Relaxed structures: SrPbSSe

In SrPbSSe, a fraction x of the Se atoms was replaced by Te. Every composition used one cell of 16 atoms with 4 of these sites, and the atoms and the lattice relaxed.

SrPbSSe (R3m), relaxed in HSE06 (VASP):
{"group": "R3m", "cell": {"a": 4.326, "c": 21.265}, "sites": [["Pb", "3a", 0, 0, 0.495], ["S", "3a", 0, 0, 0.7455], ["Se", "3a", 0, 0, 0.246], ["Sr", "3a", 0, 0, 0.001]]}

Sr4Pb4S4TeSe3 (R3m), relaxed in PBEsol (Quantum ESPRESSO):
{"group": "R3m", "cell": {"a": 8.619, "c": 21.204}, "sites": [["Pb", "3a", 0, 0, 0.4953], ["Pb", "9b", 0.008, 0.504, 0.4933], ["S", "3a", 0, 0, 0.7439], ["S", "9b", 0.1669, 0.3338, 0.0788], ["Se", "9b", 0.1667, 0.3335, 0.5797], ["Sr", "3a", 0, 0, 0.0015], ["Sr", "9b", 0.1693, 0.3386, 0.3367], ["Te", "3a", 0, 0, 0.2439]]}

Sr4Pb4S4TeSe3 (R3m), relaxed in r2SCAN (VASP):
{"group": "R3m", "cell": {"a": 8.738, "c": 21.468}, "sites": [["Pb", "3a", 0, 0, 0.5046], ["Pb", "9b", 0.1707, 0.3414, 0.8397], ["S", "3a", 0, 0, 0.2562], ["S", "9b", 0.0007, 0.5003, 0.2546], ["Se", "9b", 0.0003, 0.5001, 0.7537], ["Sr", "3a", 0, 0, 0.9985], ["Sr", "9b", 0.0054, 0.5027, 0.9968], ["Te", "3a", 0, 0, 0.7565]]}

Sr2Pb2S2TeSe (Pm), relaxed in HSE06 (VASP):
{"group": "Pm", "cell": {"a": 7.617, "b": 4.394, "c": 7.648, "beta": 109.42}, "sites": [["Pb", "1a", 0.4987, 0, 0.5175], ["Pb", "1b", 0.0163, 0.5, 0.5227], ["S", "1a", 0.256, 0, 0.7677], ["S", "1b", 0.7535, 0.5, 0.7637], ["Se", "1b", 0.2537, 0.5, 0.2623], ["Sr", "1a", 0.0012, 0, 0.9885], ["Sr", "1b", 0.489, 0.5, 0.9834], ["Te", "1a", 0.7564, 0, 0.2691]]}

Sr2Pb2S2TeSe (Pm), relaxed in PBEsol (Quantum ESPRESSO):
{"group": "Pm", "cell": {"a": 7.523, "b": 4.343, "c": 7.555, "beta": 109.41}, "sites": [["Pb", "1a", 0.4981, 0, 0.5181], ["Pb", "1b", 0.0164, 0.5, 0.525], ["S", "1a", 0.256, 0, 0.7677], ["S", "1b", 0.7542, 0.5, 0.7635], ["Se", "1b", 0.2536, 0.5, 0.261], ["Sr", "1a", 0.0014, 0, 0.9886], ["Sr", "1b", 0.4892, 0.5, 0.9829], ["Te", "1a", 0.7561, 0, 0.2681]]}

Sr2Pb2S2TeSe (Pm), relaxed in r2SCAN (VASP):
{"group": "Pm", "cell": {"a": 7.629, "b": 4.404, "c": 7.653, "beta": 109.44}, "sites": [["Pb", "1a", 0.4983, 0, 0.5175], ["Pb", "1b", 0.0166, 0.5, 0.5233], ["S", "1a", 0.2562, 0, 0.7682], ["S", "1b", 0.7537, 0.5, 0.764], ["Se", "1b", 0.2534, 0.5, 0.2612], ["Sr", "1a", 0.0013, 0, 0.9885], ["Sr", "1b", 0.4891, 0.5, 0.9834], ["Te", "1a", 0.7564, 0, 0.2691]]}

Sr4Pb4S4Te3Se (R3m), relaxed in PBEsol (Quantum ESPRESSO):
{"group": "R3m", "cell": {"a": 8.748, "c": 21.55}, "sites": [["Pb", "3a", 0, 0, 0.9899], ["Pb", "9b", 0.1708, 0.3416, 0.3258], ["S", "3a", 0, 0, 0.2454], ["S", "9b", 0.0002, 0.5001, 0.2442], ["Se", "3a", 0, 0, 0.7462], ["Sr", "3a", 0, 0, 0.508], ["Sr", "9b", 0.0048, 0.5024, 0.5062], ["Te", "9b", 0.0001, 0.5, 0.744]]}

Sr4Pb4S4Te3Se (R3m), relaxed in r2SCAN (VASP):
{"group": "R3m", "cell": {"a": 8.876, "c": 21.833}, "sites": [["Pb", "3a", 0, 0, 0.9904], ["Pb", "9b", 0.1708, 0.3417, 0.3263], ["S", "3a", 0, 0, 0.2451], ["S", "9b", 0.0002, 0.5001, 0.244], ["Se", "3a", 0, 0, 0.7462], ["Sr", "3a", 0, 0, 0.5079], ["Sr", "9b", 0.0049, 0.5025, 0.5062], ["Te", "9b", 0.0001, 0.5, 0.7437]]}

SrPbSTe (R3m), relaxed in PBEsol (Quantum ESPRESSO):
{"group": "R3m", "cell": {"a": 4.403, "c": 21.717}, "sites": [["Pb", "3a", 0, 0, 0.5092], ["S", "3a", 0, 0, 0.2557], ["Sr", "3a", 0, 0, 0.9916], ["Te", "3a", 0, 0, 0.756]]}

SrPbSTe (R3m), relaxed in r2SCAN (VASP):
{"group": "R3m", "cell": {"a": 4.469, "c": 22.014}, "sites": [["Pb", "3a", 0, 0, 0.4913], ["S", "3a", 0, 0, 0.7439], ["Sr", "3a", 0, 0, 0.0085], ["Te", "3a", 0, 0, 0.2437]]}
